Relaxed structures: InSe

In InSe, one Se atom in 16 was replaced by Cl, As or I. All runs used one cell of 32 atoms, in which the atoms and the lattice relaxed.

Cl substituting for Se in InSe (P63/mmc), 1 in 16, spin-polarized, relaxed in PBE+D3(BJ):
{"group": "P3m1", "cell": {"a": 8.082, "c": 16.817}, "sites": [["Cl", "1a", 0, 0, 0.5962], ["In", "1a", 0, 0, 0.166], ["In", "1a", 0, 0, 0.3321], ["In", "1c", "2/3", "1/3", 0.6653], ["In", "1c", "2/3", "1/3", 0.8317], ["In", "3d", 0.0004, 0.5002, 0.1667], ["In", "3d", 0.0009, 0.5004, 0.3328], ["In", "3d", 0.1697, 0.3394, 0.8349], ["In", "3d", 0.1763, 0.3525, 0.6689], ["Se", "1a", 0, 0, 0.9064], ["Se", "1c", "2/3", "1/3", 0.0907], ["Se", "1c", "2/3", "1/3", 0.4087], ["Se", "3d", 0.1662, 0.3324, 0.4092], ["Se", "3d", 0.1669, 0.3338, 0.0901], ["Se", "3d", 0.5002, 0.0003, 0.5876], ["Se", "3d", 0.5023, 0.0047, 0.9108]]}

As substituting for Se in InSe (P63/mmc), 1 in 16, spin-polarized, relaxed in PBE+D3(BJ):
{"group": "P3m1", "cell": {"a": 8.114, "c": 16.584}, "sites": [["As", "1a", 0, 0, 0.5822], ["In", "1a", 0, 0, 0.1663], ["In", "1a", 0, 0, 0.3345], ["In", "1c", "2/3", "1/3", 0.6655], ["In", "1c", "2/3", "1/3", 0.8339], ["In", "3d", 0.0004, 0.5002, 0.3357], ["In", "3d", 0.0005, 0.5002, 0.167], ["In", "3d", 0.1589, 0.3178, 0.6626], ["In", "3d", 0.167, 0.334, 0.8318], ["Se", "1a", 0, 0, 0.9089], ["Se", "1c", "2/3", "1/3", 0.091], ["Se", "1c", "2/3", "1/3", 0.4115], ["Se", "3d", 0.0007, 0.5004, 0.9098], ["Se", "3d", 0.0017, 0.5008, 0.5929], ["Se", "3d", 0.166, 0.332, 0.4116], ["Se", "3d", 0.1668, 0.3337, 0.0904]]}

I substituting for Se in InSe (P63/mmc), 1 in 16, relaxed in PBE+D3(BJ):
{"group": "P3m1", "cell": {"a": 8.119, "c": 16.875}, "sites": [["I", "1a", 0, 0, 0.5832], ["In", "1a", 0, 0, 0.1641], ["In", "1a", 0, 0, 0.33], ["In", "1c", "2/3", "1/3", 0.667], ["In", "1c", "2/3", "1/3", 0.8336], ["In", "3d", 0.168, 0.3359, 0.8394], ["In", "3d", 0.1822, 0.3644, 0.673], ["In", "3d", 0.5005, 0.0009, 0.1649], ["In", "3d", 0.5007, 0.0015, 0.3309], ["Se", "1a", 0, 0, 0.9116], ["Se", "1c", "2/3", "1/3", 0.0885], ["Se", "1c", "2/3", "1/3", 0.4084], ["Se", "3d", 0.1667, 0.3333, 0.4061], ["Se", "3d", 0.1669, 0.3338, 0.0893], ["Se", "3d", 0.5013, 0.0026, 0.5885], ["Se", "3d", 0.5026, 0.0052, 0.9126]]}
